Crystal record: Bi3Sb3SeS2Te6 (Cm)

This crystal was built from BiSbSeTe2 (R3m; itself made from Sb2Te3 by substitution) by replacing 66.7% of the Se by S in an ordered pattern.

How was it computed?
We optimised the atoms and lattice with plane-wave PBE+D3(BJ) in Quantum ESPRESSO, keeping the symmetry. For comparison we relaxed it with the machine-learned potential MACE-MPA-0+D3(BJ).

Computing times, on virtual CPUs of a shared server
Method | k-points | One run
PBE+D3(BJ) (Quantum ESPRESSO) | 4×4×3 | 3.9 min on 8 CPUs
r2SCAN+D4 (VASP) | 4×4×3 | not given
MACE-MPA-0+D3(BJ) | n/a | under 1 s on 1 CPU
One run is the wall time to compute the 15-atom cell from scratch, at fixed geometry with those k-points, plus any analysis of its bands, orbitals and charges, which differs between methods.

Spin-orbit coupling is left out of the properties listed below, though the crystal holds Bi and Te. The formation energy's elemental references include the S8 molecule.

Where are the atoms?
The crystal is monoclinic (Cm). Its primitive cell in extended XYZ format, in Å:
15
Lattice="-6.3157 -3.6464 0.0013 0.0007 -7.2939 0.0007 2.1037 1.2146 9.7274" pbc="T T T"
Se -4.212 -2.432 9.676
S -0.002 -2.433 9.673
S -2.107 -6.079 9.674
Sb -4.21 -4.898 8.003
Sb -0.031 -4.845 8.003
Sb -2.078 -1.2 8.003
Te -2.128 -3.636 6.271
Te -4.212 -7.319 6.272
Te 0.019 0.011 6.276
Te -4.233 -2.444 3.522
Te 0.001 -2.404 3.528
Te -2.081 -6.091 3.528
Bi -2.136 -1.233 1.71
Bi -4.178 -4.882 1.71
Bi -0.001 -4.825 1.71

What is known of its stability?
At 0 K, MACE-MPA-0+D3(BJ) finds no imaginary vibration in a supercell of 60 atoms.

What does the calculation predict?
Property | PBE+D3(BJ) | MACE-MPA-0+D3(BJ)
Band gap (eV) | 0.16 | n/a
Formation energy (eV/atom) | −0.259 | −0.277
Volume per atom (Å³) | 29.88 | 30.38
Bulk modulus (GPa) | n/a | 34

The PBE+D3(BJ) gap is so narrow that the bands may be crossed or inverted.